Relaxed structures: Ni5Zn4Ga

In Ni5Zn4Ga, every Zn atom was replaced by Li, Mg, Cd or Hg. Each began in the structure of Ni5Zn4Ga, and the atoms and the lattice relaxed within its symmetry.

Ni5Cd4Ga (P4/m), held on the lattice of Ni5Zn4Ga, relaxed in PBE (VASP):
{"group": "P4/m", "cell": {"a": 6.628, "c": 2.777}, "sites": [["Cd", "4k", 0.0844, 0.3075, 0.5], ["Ga", "1d", 0.5, 0.5, 0.5], ["Ni", "1a", 0, 0, 0], ["Ni", "4j", 0.2322, 0.6005, 0]]}
